Relaxed structures: InGaPAs

In InGaPAs, every In atom was replaced by Sb or Tl. Each began in the structure of InGaPAs, and the atoms and the lattice relaxed within its symmetry.

SbGaPAs (R3m), unstable to distortion according to a learned potential, relaxed in PBEsol (VASP):
{"group": "R3m", "cell": {"a": 3.907, "c": 24.112}, "sites": [["As", "3a", 0, 0, 0.3602], ["Ga", "3a", 0, 0, 0.9938], ["P", "3a", 0, 0, 0.8928], ["Sb", "3a", 0, 0, 0.5031]]}

TlGaPAs (R3m), held on the lattice of InGaPAs, relaxed in PBEsol (VASP):
{"group": "R3m", "cell": {"a": 4.081, "c": 19.996}, "sites": [["As", "3a", 0, 0, 0.6311], ["Ga", "3a", 0, 0, 0.002], ["P", "3a", 0, 0, 0.1182], ["Tl", "3a", 0, 0, 0.4986]]}
